Relaxed structures: GeSiO4

One point defect at a time was put into GeSiO4: O vacancy (site 1 of 2); Ge-on-Si antisite; F interstitial. The perfect cell has 24 atoms. Its lattice was held, and the atoms relaxed.

A neutral Ge-on-Si antisite in GeSiO4 (C2221), 24-atom cell, relaxed in PBE (VASP):
{"group": "C2", "cell": {"a": 15.94, "b": 7.184, "c": 7.179, "beta": 116.77}, "sites": [["Ge", "2b", 0, 0.9352, 0.5], ["Ge", "4c", 0.1256, 0.619, 0.4329], ["Ge", "4c", 0.1263, 0.1299, 0.9445], ["O", "4c", 0.0225, 0.5729, 0.2031], ["O", "4c", 0.0228, 0.0788, 0.7167], ["O", "4c", 0.0951, 0.317, 0.0585], ["O", "4c", 0.1033, 0.806, 0.5636], ["O", "4c", 0.1543, 0.4278, 0.6026], ["O", "4c", 0.1585, 0.943, 0.1209], ["O", "4c", 0.2241, 0.6695, 0.3939], ["O", "4c", 0.2257, 0.1869, 0.9112], ["Si", "2a", 0, 0.4399, 0], ["Si", "4c", 0.2495, 0.3116, 0.7501]]}

A neutral F interstitial in GeSiO4 (C2221), 24-atom cell, spin-polarized, relaxed in PBE (VASP):
25
Lattice="7.1785 0 0 0 -7.1845 0 -3.5893 3.5922 -7.1159" pbc="T T T"
Ge -2.288 3.542 -7.086
O 0.545 -1.522 -6.939
O -3.156 2.14 -6.513
O -1.245 -3.142 -5.761
O 2.306 0.36 -5.659
Si 0.072 -2.218 -5.53
Si 3.583 1.278 -5.201
O 1.237 -3.158 -4.884
O 4.759 0.272 -4.661
O -0.211 -0.924 -4.588
O 3.211 -4.952 -3.942
Ge 2.207 -3.602 -3.492
Ge -1.193 -0.105 -3.334
O 3.294 -2.291 -3.075
O -0.341 1.413 -3.079
F -0.319 -1.217 -2.179
O 4.639 -0.237 -2.133
O 1.382 -4.066 -2.022
Si 0.035 -4.949 -1.728
Si 3.525 -1.381 -1.742
O 6.023 -3.881 -1.414
O 2.206 -0.505 -1.39
O 0.248 -5.895 -0.398
O 3.958 -2.246 -0.419
Ge 5.023 -3.597 -0.02
